Relaxed structures: In2GaAlO6

In In2GaAlO6, every O atom was replaced by S or Se. Each began in the structure of In2GaAlO6, and the atoms and the lattice relaxed within its symmetry.

In2GaAlSe6 (R3), relaxed in PBE (VASP) (doubtful: the result may have an error that comes from the set-up or the analysis):
{"group": "R3", "cell": {"a": 6.784, "c": 18.199}, "sites": [["Al", "3a", 0, 0, 0.1509], ["Ga", "3a", 0, 0, 0.3582], ["In", "3a", 0, 0, 0.6436], ["In", "3a", 0, 0, 0.8516], ["Se", "9b", 0.0091, 0.3224, 0.7494], ["Se", "9b", 0.0523, 0.6691, 0.9158]]}
